Cs2NaNbOCl5 (I4mm)

Cs2NaNbOCl5 was modelled from Cs2NaNbOF5 (I4mm) by replacing F by Cl.

How was it computed?
VASP relaxed the cell in r2SCAN, with PBE PAW potentials (O, Na_pv, Cl, Nb_sv, Cs_sv), a 520 eV cutoff, Gaussian smearing of 0.1 eV. A copy was also relaxed with PBEsol (GPAW) and the machine-learned potential SevenNet-0.

Computing times, on virtual CPUs of a shared Intel Xeon server
Method | k-points | One run
r2SCAN (VASP) | 7×7×7 | not given
PBEsol (GPAW) | 7×7×7 | 3.7 min on 8 CPUs
SevenNet-0 | n/a | under 1 s on 1 CPU
One run is the wall time to compute the 10-atom cell from scratch, at fixed geometry with those k-points, plus any analysis of its bands, orbitals and charges, which differs between methods.

The density of states is a broadened average over interpolated bands, and can be 20% or more from the value at the Fermi level itself. A review of the runs doubts the density of states, as the average over energy may be far from the value at the Fermi level itself, and can even change the other way.

Where are the atoms?
{"space_group": "I4mm (No. 107)", "abc_angstrom": [7.472, 7.472, 9.633], "angles": [90, 90, 90], "sites": [["O", "2a", 0, 0, 0.0359], ["Cl", "2a", 0, 0, 0.4943], ["Cl", "8c", 0.2357, 0.2357, 0.247], ["Na", "2a", 0, 0, 0.783], ["Nb", "2a", 0, 0, 0.2176], ["Cs", "4b", 0, 0.5, 0.4996]]}

What does the calculation predict?
Method | Formation energy (eV/atom) | Volume per atom (Å³) | Bulk modulus (GPa) | Density of states at E_F (states/eV per atom)
r2SCAN | −2.111 | 26.89 | n/a | 0.49
PBEsol | −1.909 | 26.18 | n/a | 0.47
SevenNet-0 | −1.885 | 28.62 | 19 | n/a

It has no band gap in r2SCAN, and the states at the Fermi level are mainly Nb d. The hybrid HSE06 in the program VASP has no result, as it failed a test of convergence. PBEsol+DMFT in the program w2dynamics has no result, as its self-consistent loop didn't settle.

What is known of its stability?
At 0 K, SevenNet-0 finds no imaginary vibration in a supercell of 80 atoms.